YAl2CNO (R-3m)

YAl2CNO was built from ScAl2CNO (R-3m) by replacing Sc by Y.

Method
VASP relaxed the cell in r2SCAN, with PBE PAW potentials (C, N, O, Al, Y_sv), a 520 eV cutoff, Gaussian smearing of 0.02 eV. That geometry also served for the hybrid HSE06 (VASP). A copy was also relaxed with PBEsol (VASP).

Computing times, on virtual CPUs of a shared Intel Xeon server
Method | k-points | One run
r2SCAN (VASP) | 9×9×9 | 6.1 min on 2 CPUs
PBEsol (VASP) | 9×9×9 | 4.2 min on 1 CPU
mTASK (VASP) | 9×9×9 | 13 min on 1 CPU
HSE06 (VASP) | 5×5×5 | 19 min on 16 CPUs
One run is the wall time to compute the 12-atom cell from scratch, at fixed geometry with those k-points, plus any analysis of its bands, orbitals and charges, which differs between methods.

The formation energy's elemental references include diamond-cubic C.

Structure
The crystal is trigonal (R-3m). Its primitive cell in extended XYZ format, in Å:
12
Lattice="-1.6759 2.9028 0 1.6759 2.9028 0 -1.6759 -0.9676 -15.0545" pbc="T T T"
C 0 1.935 -5.901
C -1.676 2.903 -9.153
N 0 1.935 -11.775
N -1.676 2.903 -3.279
O 0 1.935 -1.114
O -1.676 2.903 -13.941
Al 0 1.935 -9.857
Al -1.676 2.903 -5.198
Al 0 1.935 -2.951
Al -1.676 2.903 -12.104
Y 0 0 0
Y -1.676 0.968 -7.527

Stability
At 0 K, the machine-learned potential MACE-MPA-0+D3(BJ) finds no imaginary vibration in a supercell of 48 atoms.

Properties
Property | r2SCAN | HSE06 | PBEsol
Band gap (eV) | 0.56 | 0.99 | 0.26
Formation energy (eV/atom) | −1.782 | n/a | −1.608
Volume per atom (Å³) | 12.21 | n/a | 12.14
Harmonic-mean electron mass (m_e) | 0.377 | n/a | n/a
Harmonic-mean hole mass (m_e) | 0.45 | n/a | n/a

In r2SCAN the gap is indirect; the valence edge is mainly C p; the conduction edge is mainly Y d.